Monoclinic Ba2O2Te from first principles

Ba2O2Te was modelled from Ba2N2Te (C2/m) by replacing N by O.

We optimised the atoms and lattice with plane-wave r2SCAN in our DFT code, keeping the symmetry. For comparison we relaxed it with the hybrid HSE06 (our DFT code), PBEsol (our DFT code) and the machine-learned potential MACE-MPA-0.

Computing times, on virtual CPUs of a shared AMD EPYC server
Method | k-points | One run
r2SCAN (our DFT code) | 9×9×5 | 56 s on 1 CPU
r2SCAN (VASP) | 9×9×5 | not given
PBEsol (our DFT code) | 9×9×5 | 44 s on 1 CPU
MS-PBEl (VASP) | 9×9×5 | not given
r2SCAN+D3(BJ)-ATM (our DFT code) | 9×9×5 | 31 s on 1 CPU
HSE06 (our DFT code) | 9×9×5 | 36 s on 6 CPUs
HISS (our DFT code) | 9×9×5 | 37 s on 6 CPUs
MACE-MPA-0 | n/a | under 1 s on 1 CPU
One run is the wall time to compute the 5-atom cell from scratch, at fixed geometry with those k-points, plus any analysis of its bands, orbitals and charges, which differs between methods.

Spin-orbit coupling is left out of the properties listed below, though the crystal holds Te.

The crystal is monoclinic (C2/m). Its primitive cell in POSCAR format:
Ba2O2Te
1.0
4.0748 -2.1418 0.003
4.0748 2.1418 0.003
-3.2375 0 7.5081
O Te Ba
2 1 2
Direct
0.4344 0.4344 0.5419
0.5656 0.5656 0.4581
0 0 0
0.2053 0.2053 0.7038
0.7947 0.7947 0.2962

Ba has 5 O at 2.68 to 2.98 and 3 Te at 3.41 to 3.44 Å.

Property | r2SCAN | HSE06 | PBEsol | MACE-MPA-0
Band gap (eV) | 1.62 | 2.11 | 1.14 | n/a
Formation energy (eV/atom) | −2.003 | −1.868 | −1.833 | −1.832
Volume per atom (Å³) | 26.22 | 26.18 | 25.09 | 26.48
Bulk modulus (GPa) | n/a | n/a | 47 | 46
Harmonic-mean electron mass (m_e) | 0.441 | 0.426 | 0.397 | n/a
Harmonic-mean hole mass (m_e) | 0.66 | 0.61 | 0.58 | n/a
Shear modulus (GPa) | n/a | n/a | 24 | 23
Debye temperature from elasticity (K) | n/a | n/a | 230 | 227
Highest TO phonon at Γ (cm⁻¹) | 871 | 933 | 869 | 887

In r2SCAN the gap is indirect; the valence edge is mainly Te p; the conduction edge is mainly Ba d.

At 0 K, r2SCAN finds no imaginary vibration at the zone centre, though HSE06 finds it unstable against strain.